Relaxed structures: PtNi3O6

In PtNi3O6, one Ni atom in 12 (site 3 of 3) was replaced by Co, Pd or Au. All runs used one cell of 40 atoms, in which the atoms and the lattice relaxed.

PtNi3O6 (R3), spin-polarized, relaxed in HISS:
{"group": "R3", "cell": {"a": 4.956, "c": 13.572}, "sites": [["Ni", "3a", 0, 0, 0.0069], ["Ni", "3a", 0, 0, 0.2041], ["Ni", "3a", 0, 0, 0.4884], ["O", "9b", 0.0025, 0.6401, 0.269], ["O", "9b", 0.0395, 0.3725, 0.7579], ["Pt", "3a", 0, 0, 0.6889]]}

PtNi3O6 (R3), spin-polarized, relaxed in HSE06:
{"group": "R3", "cell": {"a": 4.983, "c": 13.593}, "sites": [["Ni", "3a", 0, 0, 0.0065], ["Ni", "3a", 0, 0, 0.2039], ["Ni", "3a", 0, 0, 0.4888], ["O", "9b", 0.0003, 0.2945, 0.092], ["O", "9b", 0.0042, 0.6416, 0.2682], ["Pt", "3a", 0, 0, 0.6893]]}

Co substituting for Ni (site 3 of 3) in PtNi3O6 (R3), 1 in 12, spin-polarized, relaxed in r2SCAN:
{"group": "R3", "cell": {"a": 9.991, "c": 13.485}, "sites": [["Co", "3a", 0, 0, 0.4915], ["Ni", "3a", 0, 0, 0.0047], ["Ni", "3a", 0, 0, 0.2029], ["Ni", "9b", 0.1666, 0.3334, 0.3382], ["Ni", "9b", 0.1666, 0.8333, 0.8238], ["Ni", "9b", 0.1669, 0.8329, 0.5362], ["O", "9b", 0.0142, 0.6711, 0.9324], ["O", "9b", 0.0143, 0.1709, 0.9323], ["O", "9b", 0.0188, 0.8359, 0.4277], ["O", "9b", 0.0196, 0.3358, 0.4277], ["O", "9b", 0.1493, 0.147, 0.0944], ["O", "9b", 0.1569, 0.4858, 0.9325], ["O", "9b", 0.1628, 0.0094, 0.5988], ["O", "9b", 0.1645, 0.6838, 0.4274], ["Pt", "3a", 0, 0, 0.6904], ["Pt", "9b", 0.0002, 0.5, 0.6909]]}

Co substituting for Ni (site 3 of 3) in PtNi3O6 (R3), 1 in 12, spin-polarized, relaxed in PBEsol:
{"group": "R3", "cell": {"a": 9.915, "c": 13.372}, "sites": [["Co", "3a", 0, 0, 0.4967], ["Ni", "3a", 0, 0, 0.0023], ["Ni", "3a", 0, 0, 0.2003], ["Ni", "9b", 0.0004, 0.501, 0.0012], ["Ni", "9b", 0.1661, 0.8328, 0.5333], ["Ni", "9b", 0.1668, 0.8331, 0.8273], ["O", "9b", 0.0142, 0.1745, 0.9304], ["O", "9b", 0.0151, 0.6748, 0.9303], ["O", "9b", 0.0172, 0.8414, 0.4323], ["O", "9b", 0.0211, 0.3392, 0.4292], ["O", "9b", 0.1515, 0.1478, 0.0965], ["O", "9b", 0.154, 0.0045, 0.5944], ["O", "9b", 0.1598, 0.4865, 0.9296], ["O", "9b", 0.1615, 0.682, 0.43], ["Pt", "3a", 0, 0, 0.6941], ["Pt", "9b", 0.1662, 0.3346, 0.0266]]}

Co substituting for Ni (site 3 of 3) in PtNi3O6 (R3), 1 in 12, spin-polarized, relaxed in r2SCAN+rVV10:
{"group": "R3", "cell": {"a": 9.968, "c": 13.42}, "sites": [["Co", "3a", 0, 0, 0.4916], ["Ni", "3a", 0, 0, 0.0046], ["Ni", "3a", 0, 0, 0.203], ["Ni", "9b", 0.1666, 0.3334, 0.338], ["Ni", "9b", 0.1667, 0.8332, 0.824], ["Ni", "9b", 0.1669, 0.8329, 0.5363], ["O", "9b", 0.0141, 0.671, 0.9321], ["O", "9b", 0.0143, 0.1707, 0.932], ["O", "9b", 0.0188, 0.8361, 0.4279], ["O", "9b", 0.0198, 0.3361, 0.4278], ["O", "9b", 0.1494, 0.1468, 0.0945], ["O", "9b", 0.1568, 0.4859, 0.9322], ["O", "9b", 0.1628, 0.0094, 0.5986], ["O", "9b", 0.1642, 0.6837, 0.4275], ["Pt", "3a", 0, 0, 0.6907], ["Pt", "9b", 0.0002, 0.5, 0.6912]]}

Co substituting for Ni (site 3 of 3) in PtNi3O6 (R3), 1 in 12, spin-polarized, relaxed in HISS:
{"group": "R3", "cell": {"a": 9.924, "c": 13.581}, "sites": [["Co", "3a", 0, 0, 0.4866], ["Ni", "3a", 0, 0, 0.0068], ["Ni", "3a", 0, 0, 0.2041], ["Ni", "9b", 0.0001, 0.5, 0.4883], ["Ni", "9b", 0.1668, 0.3337, 0.3404], ["Ni", "9b", 0.1669, 0.8331, 0.5376], ["O", "9b", 0.0004, 0.3532, 0.0914], ["O", "9b", 0.0144, 0.668, 0.9357], ["O", "9b", 0.0146, 0.1678, 0.9355], ["O", "9b", 0.0194, 0.8314, 0.4246], ["O", "9b", 0.1469, 0.1468, 0.0911], ["O", "9b", 0.1536, 0.4855, 0.936], ["O", "9b", 0.1663, 0.0129, 0.6029], ["O", "9b", 0.1672, 0.6863, 0.4243], ["Pt", "3a", 0, 0, 0.6884], ["Pt", "9b", 0.0005, 0.5004, 0.6889]]}

Pd substituting for Ni (site 3 of 3) in PtNi3O6 (R3), 1 in 12, spin-polarized, relaxed in r2SCAN:
{"group": "R3", "cell": {"a": 10.024, "c": 13.576}, "sites": [["Ni", "3a", 0, 0, 0.0032], ["Ni", "3a", 0, 0, 0.2007], ["Ni", "9b", 0.1663, 0.8329, 0.3342], ["Ni", "9b", 0.1665, 0.3341, 0.8286], ["Ni", "9b", 0.1683, 0.8294, 0.5335], ["O", "9b", 0.0144, 0.8319, 0.429], ["O", "9b", 0.0166, 0.1744, 0.9305], ["O", "9b", 0.0176, 0.3386, 0.4291], ["O", "9b", 0.0192, 0.6788, 0.9291], ["O", "9b", 0.1525, 0.1487, 0.0954], ["O", "9b", 0.1546, 0.0009, 0.5993], ["O", "9b", 0.1592, 0.4818, 0.9292], ["O", "9b", 0.1614, 0.6788, 0.4298], ["Pd", "3a", 0, 0, 0.4981], ["Pt", "3a", 0, 0, 0.6963], ["Pt", "9b", 0.0015, 0.4996, 0.6916]]}

Pd substituting for Ni (site 3 of 3) in PtNi3O6 (R3), 1 in 12, spin-polarized, relaxed in PBEsol:
{"group": "R3", "cell": {"a": 9.97, "c": 13.474}, "sites": [["Ni", "3a", 0, 0, 0.0016], ["Ni", "3a", 0, 0, 0.1995], ["Ni", "9b", 0.1666, 0.334, 0.8288], ["Ni", "9b", 0.1667, 0.8331, 0.3335], ["Ni", "9b", 0.1682, 0.8305, 0.5329], ["O", "9b", 0.0148, 0.1748, 0.9293], ["O", "9b", 0.0163, 0.678, 0.9283], ["O", "9b", 0.0177, 0.8313, 0.4284], ["O", "9b", 0.0182, 0.3386, 0.4305], ["O", "9b", 0.1524, 0.1473, 0.0967], ["O", "9b", 0.1576, 0.0012, 0.5997], ["O", "9b", 0.1609, 0.484, 0.9288], ["O", "9b", 0.161, 0.6796, 0.431], ["Pd", "3a", 0, 0, 0.4973], ["Pt", "3a", 0, 0, 0.6971], ["Pt", "9b", 0.002, 0.5004, 0.6923]]}

Pd substituting for Ni (site 3 of 3) in PtNi3O6 (R3), 1 in 12, spin-polarized, relaxed in r2SCAN+rVV10:
{"group": "R3", "cell": {"a": 10.0, "c": 13.519}, "sites": [["Ni", "3a", 0, 0, 0.0032], ["Ni", "3a", 0, 0, 0.2009], ["Ni", "9b", 0.0001, 0.5004, 0.0006], ["Ni", "9b", 0.1666, 0.3342, 0.8286], ["Ni", "9b", 0.1684, 0.8295, 0.5337], ["O", "9b", 0.0147, 0.8319, 0.4291], ["O", "9b", 0.0165, 0.1741, 0.9304], ["O", "9b", 0.0177, 0.3388, 0.4292], ["O", "9b", 0.019, 0.6785, 0.929], ["O", "9b", 0.1526, 0.1484, 0.0955], ["O", "9b", 0.155, 0.001, 0.5992], ["O", "9b", 0.1592, 0.482, 0.9291], ["O", "9b", 0.1612, 0.6787, 0.4298], ["Pd", "3a", 0, 0, 0.4981], ["Pt", "3a", 0, 0, 0.6965], ["Pt", "9b", 0.0016, 0.4997, 0.6918]]}

Au substituting for Ni (site 3 of 3) in PtNi3O6 (R3), 1 in 12, spin-polarized, relaxed in r2SCAN:
{"group": "R3", "cell": {"a": 10.061, "c": 13.637}, "sites": [["Au", "3a", 0, 0, 0.4972], ["Ni", "3a", 0, 0, 0.0062], ["Ni", "3a", 0, 0, 0.2019], ["Ni", "9b", 0.1657, 0.8322, 0.3336], ["Ni", "9b", 0.1666, 0.3351, 0.8271], ["Ni", "9b", 0.1693, 0.8264, 0.5339], ["O", "9b", 0.0019, 0.1566, 0.6001], ["O", "9b", 0.012, 0.8273, 0.4285], ["O", "9b", 0.0136, 0.1692, 0.9333], ["O", "9b", 0.0191, 0.3389, 0.4286], ["O", "9b", 0.0205, 0.6804, 0.9288], ["O", "9b", 0.1483, 0.1477, 0.095], ["O", "9b", 0.1587, 0.4816, 0.929], ["O", "9b", 0.1622, 0.6788, 0.4294], ["Pt", "3a", 0, 0, 0.697], ["Pt", "9b", 0.0029, 0.4986, 0.6906]]}

Au substituting for Ni (site 3 of 3) in PtNi3O6 (R3), 1 in 12, spin-polarized, relaxed in PBEsol:
{"group": "R3", "cell": {"a": 10.015, "c": 13.519}, "sites": [["Au", "3a", 0, 0, 0.4922], ["Ni", "3a", 0, 0, 0.0026], ["Ni", "3a", 0, 0, 0.2009], ["Ni", "9b", 0.1666, 0.3343, 0.8255], ["Ni", "9b", 0.1669, 0.3351, 0.3362], ["Ni", "9b", 0.1689, 0.8297, 0.5348], ["O", "9b", 0.0132, 0.1721, 0.9299], ["O", "9b", 0.0139, 0.6754, 0.9295], ["O", "9b", 0.018, 0.3358, 0.4295], ["O", "9b", 0.0188, 0.8237, 0.4255], ["O", "9b", 0.15, 0.1459, 0.0956], ["O", "9b", 0.1601, 0.4852, 0.9309], ["O", "9b", 0.1627, 0.0012, 0.6032], ["O", "9b", 0.1638, 0.6824, 0.4301], ["Pt", "3a", 0, 0, 0.6959], ["Pt", "9b", 0.0038, 0.5018, 0.6906]]}

Au substituting for Ni (site 3 of 3) in PtNi3O6 (R3), 1 in 12, spin-polarized, relaxed in r2SCAN+rVV10:
{"group": "R3", "cell": {"a": 10.037, "c": 13.574}, "sites": [["Au", "3a", 0, 0, 0.4971], ["Ni", "3a", 0, 0, 0.0063], ["Ni", "3a", 0, 0, 0.202], ["Ni", "9b", 0.1656, 0.8321, 0.333], ["Ni", "9b", 0.1664, 0.335, 0.8275], ["Ni", "9b", 0.1695, 0.8266, 0.5337], ["O", "9b", 0.0017, 0.1568, 0.5999], ["O", "9b", 0.0124, 0.8274, 0.4285], ["O", "9b", 0.0132, 0.1689, 0.9333], ["O", "9b", 0.019, 0.3393, 0.4292], ["O", "9b", 0.0206, 0.681, 0.9282], ["O", "9b", 0.1484, 0.1474, 0.0954], ["O", "9b", 0.1589, 0.4813, 0.9286], ["O", "9b", 0.1616, 0.6779, 0.4297], ["Pt", "3a", 0, 0, 0.6973], ["Pt", "9b", 0.0031, 0.4988, 0.691]]}

Au substituting for Ni (site 3 of 3) in PtNi3O6 (R3), 1 in 12, spin-polarized, relaxed in HSE06:
{"group": "R3", "cell": {"a": 10.05, "c": 13.728}, "sites": [["Au", "3a", 0, 0, 0.4991], ["Ni", "3a", 0, 0, 0.0077], ["Ni", "3a", 0, 0, 0.2036], ["Ni", "9b", 0.0006, 0.5019, 0.0034], ["Ni", "9b", 0.1675, 0.8232, 0.5352], ["Ni", "9b", 0.1676, 0.3363, 0.8226], ["O", "9b", 0.003, 0.8552, 0.0921], ["O", "9b", 0.0045, 0.8283, 0.4316], ["O", "9b", 0.0054, 0.1536, 0.5975], ["O", "9b", 0.0154, 0.1675, 0.9353], ["O", "9b", 0.0209, 0.6756, 0.9342], ["O", "9b", 0.023, 0.3376, 0.424], ["O", "9b", 0.1538, 0.4841, 0.9333], ["O", "9b", 0.1661, 0.6852, 0.4256], ["Pt", "3a", 0, 0, 0.6944], ["Pt", "9b", 0.0008, 0.4958, 0.6891]]}
